Relaxed structures: Si6C5Ge

Hydrostatic pressure was applied to Si6C5Ge. The atoms and the lattice relaxed at each pressure.

Si6C5Ge (P3m1), unstable to distortion according to a learned potential, relaxed in rev-vdW-DF2 (VASP):
{"group": "P3m1", "cell": {"a": 3.062, "c": 18.092}, "sites": [["C", "1a", 0, 0, 0.568], ["C", "1b", "1/3", "2/3", 0.4274], ["C", "1b", "1/3", "2/3", 0.8475], ["C", "1c", "2/3", "1/3", 0.7078], ["C", "1c", "2/3", "1/3", 0.9878], ["Ge", "1a", 0, 0, 0.2526], ["Si", "1a", 0, 0, 0.3917], ["Si", "1a", 0, 0, 0.6726], ["Si", "1b", "1/3", "2/3", 0.5326], ["Si", "1b", "1/3", "2/3", 0.9526], ["Si", "1c", "2/3", "1/3", 0.0934], ["Si", "1c", "2/3", "1/3", 0.8124]]}

Si6C5Ge (P3m1), at 1.5 GPa, relaxed in rev-vdW-DF2 (VASP):
{"group": "P3m1", "cell": {"a": 3.052, "c": 17.997}, "sites": [["C", "1a", 0, 0, 0.5676], ["C", "1b", "1/3", "2/3", 0.4265], ["C", "1b", "1/3", "2/3", 0.848], ["C", "1c", "2/3", "1/3", 0.7079], ["C", "1c", "2/3", "1/3", 0.9887], ["Ge", "1a", 0, 0, 0.2515], ["Si", "1a", 0, 0, 0.3907], ["Si", "1a", 0, 0, 0.6725], ["Si", "1b", "1/3", "2/3", 0.532], ["Si", "1b", "1/3", "2/3", 0.9534], ["Si", "1c", "2/3", "1/3", 0.0946], ["Si", "1c", "2/3", "1/3", 0.8127]]}

Si6C5Ge (P3m1), at 3 GPa, relaxed in rev-vdW-DF2 (VASP):
{"group": "P3m1", "cell": {"a": 3.043, "c": 17.913}, "sites": [["C", "1a", 0, 0, 0.5672], ["C", "1b", "1/3", "2/3", 0.4258], ["C", "1b", "1/3", "2/3", 0.8484], ["C", "1c", "2/3", "1/3", 0.7079], ["C", "1c", "2/3", "1/3", 0.9895], ["Ge", "1a", 0, 0, 0.2507], ["Si", "1a", 0, 0, 0.3899], ["Si", "1a", 0, 0, 0.6724], ["Si", "1b", "1/3", "2/3", 0.5316], ["Si", "1b", "1/3", "2/3", 0.954], ["Si", "1c", "2/3", "1/3", 0.0957], ["Si", "1c", "2/3", "1/3", 0.813]]}

Si6C5Ge (P3m1), at 4.5 GPa, relaxed in rev-vdW-DF2 (VASP):
{"group": "P3m1", "cell": {"a": 3.035, "c": 17.835}, "sites": [["C", "1a", 0, 0, 0.5669], ["C", "1b", "1/3", "2/3", 0.4251], ["C", "1b", "1/3", "2/3", 0.8488], ["C", "1c", "2/3", "1/3", 0.7079], ["C", "1c", "2/3", "1/3", 0.9902], ["Ge", "1a", 0, 0, 0.25], ["Si", "1a", 0, 0, 0.3891], ["Si", "1a", 0, 0, 0.6723], ["Si", "1b", "1/3", "2/3", 0.5311], ["Si", "1b", "1/3", "2/3", 0.9546], ["Si", "1c", "2/3", "1/3", 0.0966], ["Si", "1c", "2/3", "1/3", 0.8133]]}
